Relaxed structures: ZrNiGe4

Biaxial strain was applied to ZrNiGe4 in the (001) plane. Positive strain is tensile. Indices refer to the conventional cell of the ordered crystal (P4/mmm). The atoms and the rest of the lattice relaxed, so that the only stress is the imposed one.

ZrNiGe4 (P4/mmm), relaxed in r2SCAN (VASP):
{"group": "P4/mmm", "cell": {"a": 3.818, "c": 7.281}, "sites": [["Ge", "4i", 0, 0.5, 0.2111], ["Ni", "1a", 0, 0, 0], ["Zr", "1d", 0.5, 0.5, 0.5]]}

ZrNiGe4 (P4/mmm), -2% biaxial strain in the (001) plane, relaxed in r2SCAN (VASP):
{"group": "P4/mmm", "cell": {"a": 3.741, "c": 7.412}, "sites": [["Ge", "4i", 0, 0.5, 0.2125], ["Ni", "1a", 0, 0, 0], ["Zr", "1d", 0.5, 0.5, 0.5]]}

ZrNiGe4 (P4/mmm), -2% biaxial strain in the (001) plane, relaxed in PBEsol (Quantum ESPRESSO):
{"group": "P4/mmm", "cell": {"a": 3.712, "c": 7.402}, "sites": [["Ge", "4i", 0, 0.5, 0.2135], ["Ni", "1a", 0, 0, 0], ["Zr", "1d", 0.5, 0.5, 0.5]]}

ZrNiGe4 (P4/mmm), -1% biaxial strain in the (001) plane, relaxed in r2SCAN (VASP):
{"group": "P4/mmm", "cell": {"a": 3.779, "c": 7.347}, "sites": [["Ge", "4i", 0, 0.5, 0.2119], ["Ni", "1a", 0, 0, 0], ["Zr", "1d", 0.5, 0.5, 0.5]]}

ZrNiGe4 (P4/mmm), -1% biaxial strain in the (001) plane, relaxed in PBEsol (Quantum ESPRESSO):
{"group": "P4/mmm", "cell": {"a": 3.75, "c": 7.341}, "sites": [["Ge", "4i", 0, 0.5, 0.2129], ["Ni", "1a", 0, 0, 0], ["Zr", "1d", 0.5, 0.5, 0.5]]}

ZrNiGe4 (P4/mmm), +1% biaxial strain in the (001) plane, relaxed in r2SCAN (VASP):
{"group": "P4/mmm", "cell": {"a": 3.855, "c": 7.221}, "sites": [["Ge", "4i", 0, 0.5, 0.2106], ["Ni", "1a", 0, 0, 0], ["Zr", "1d", 0.5, 0.5, 0.5]]}

ZrNiGe4 (P4/mmm), +1% biaxial strain in the (001) plane, relaxed in PBEsol (Quantum ESPRESSO):
{"group": "P4/mmm", "cell": {"a": 3.825, "c": 7.207}, "sites": [["Ge", "4i", 0, 0.5, 0.2115], ["Ni", "1a", 0, 0, 0], ["Zr", "1d", 0.5, 0.5, 0.5]]}

ZrNiGe4 (P4/mmm), +2% biaxial strain in the (001) plane, relaxed in r2SCAN (VASP):
{"group": "P4/mmm", "cell": {"a": 3.893, "c": 7.146}, "sites": [["Ge", "4i", 0, 0.5, 0.2098], ["Ni", "1a", 0, 0, 0], ["Zr", "1d", 0.5, 0.5, 0.5]]}

ZrNiGe4 (P4/mmm), +2% biaxial strain in the (001) plane, relaxed in PBEsol (Quantum ESPRESSO):
{"group": "P4/mmm", "cell": {"a": 3.863, "c": 7.124}, "sites": [["Ge", "4i", 0, 0.5, 0.2108], ["Ni", "1a", 0, 0, 0], ["Zr", "1d", 0.5, 0.5, 0.5]]}

ZrNiGe4 (P4/mmm), +2% biaxial strain in the (001) plane, other dimensions held, relaxed in r2SCAN (VASP):
{"group": "P4/mmm", "cell": {"a": 3.893, "c": 7.284}, "sites": [["Ge", "4i", 0, 0.5, 0.2105], ["Ni", "1a", 0, 0, 0], ["Zr", "1d", 0.5, 0.5, 0.5]]}

ZrNiGe4 (P4/mmm), +2% biaxial strain in the (001) plane, other dimensions held, relaxed in PBEsol (Quantum ESPRESSO):
{"group": "P4/mmm", "cell": {"a": 3.863, "c": 7.274}, "sites": [["Ge", "4i", 0, 0.5, 0.2112], ["Ni", "1a", 0, 0, 0], ["Zr", "1d", 0.5, 0.5, 0.5]]}
